Relaxed structures: Ga2AlAs3

Films of Ga2AlAs3 with (11-20) faces were cut to different thicknesses. Each has the bulk's composition, and bare surfaces. Indices refer to the conventional cell of the ordered crystal (P3m1). On the cubic axes of the simpler crystal in which Al and Ga aren't told apart, (11-20) is of the type {110}. The in-plane lattice was held at the bulk's, and all atoms relaxed.

The (11-20) surface of Ga2AlAs3 (P3m1), 4.1 Å film, relaxed in PBE (GPAW):
12
Lattice="9.9629 0 0 0 7.0519 0 0 0 15.036" pbc="T T F"
As 7.598 3.699 6.24
As 0.968 1.361 6.25
As 4.268 6.06 6.264
Ga 9.844 3.361 7.231
Ga 6.515 5.69 7.239
Al 3.185 0.984 7.263
Ga 6.515 2.165 7.797
Al 3.185 4.51 7.773
Ga 9.844 6.887 7.805
As 7.598 0.173 8.796
As 4.268 2.534 8.772
As 0.968 4.887 8.786

The (11-20) surface of Ga2AlAs3 (P3m1), 6.1 Å film, relaxed in PBE (GPAW):
18
Lattice="9.9629 0 0 0 7.0519 0 0 0 17.072" pbc="T T F"
As 0.83 1.147 6.255
As 7.452 3.504 6.257
As 4.125 5.863 6.282
Al 3.19 0.992 6.918
Ga 9.843 3.344 6.87
Ga 6.514 5.704 6.888
Ga 0.178 0.217 8.536
As 7.609 0.179 8.536
As 4.255 2.537 8.536
Ga 6.794 2.573 8.536
As 0.961 4.865 8.536
Al 3.471 4.936 8.536
Al 3.19 0.992 10.154
Ga 9.843 3.344 10.202
Ga 6.514 5.704 10.184
As 0.83 1.147 10.817
As 7.452 3.504 10.815
As 4.125 5.863 10.79

The (11-20) surface of Ga2AlAs3 (P3m1), 8.1 Å film, relaxed in PBE (GPAW):
24
Lattice="9.9629 0 0 0 7.0519 0 0 0 19.1081" pbc="T T F"
As 0.826 1.149 6.236
As 7.454 3.504 6.233
As 4.127 5.866 6.257
Al 3.147 0.936 7.025
Ga 9.809 3.298 6.972
Ga 6.48 5.65 6.986
Ga 0.098 0.123 8.406
Ga 6.73 2.479 8.408
Al 3.419 4.844 8.408
As 7.559 0.118 8.597
As 4.217 2.479 8.599
As 0.929 4.812 8.592
As 0.929 1.286 10.516
As 7.559 3.644 10.511
As 4.217 6.005 10.509
Al 3.419 1.318 10.7
Ga 0.098 3.649 10.702
Ga 6.73 6.005 10.7
Ga 6.48 2.124 12.122
Al 3.147 4.462 12.083
Ga 9.809 6.824 12.136
As 4.127 2.341 12.851
As 0.826 4.675 12.872
As 7.454 7.03 12.875

The (11-20) surface of Ga2AlAs3 (P3m1), 10.2 Å film, relaxed in PBE (GPAW):
30
Lattice="9.9629 0 0 0 7.0519 0 0 0 21.1441" pbc="T T F"
As 0.799 1.113 6.257
As 7.427 3.467 6.254
As 4.099 5.829 6.285
Ga 9.789 3.273 6.947
Al 3.13 0.914 7.001
Ga 6.462 5.625 6.963
Ga 0.094 0.115 8.458
As 7.556 0.11 8.543
As 4.216 2.47 8.543
Ga 6.726 2.469 8.457
As 0.919 4.805 8.538
Al 3.407 4.829 8.459
As 0.901 1.243 10.572
Al 3.399 1.274 10.572
Ga 0.065 3.609 10.572
As 7.522 3.595 10.572
As 4.18 5.95 10.572
Ga 6.697 5.965 10.572
As 7.556 0.11 12.601
As 4.216 2.47 12.601
As 0.919 4.805 12.606
Ga 0.094 0.115 12.686
Ga 6.726 2.469 12.687
Al 3.407 4.829 12.685
Al 3.13 0.914 14.143
Ga 9.789 3.273 14.197
Ga 6.462 5.625 14.181
As 0.799 1.113 14.887
As 7.427 3.467 14.89
As 4.099 5.829 14.859
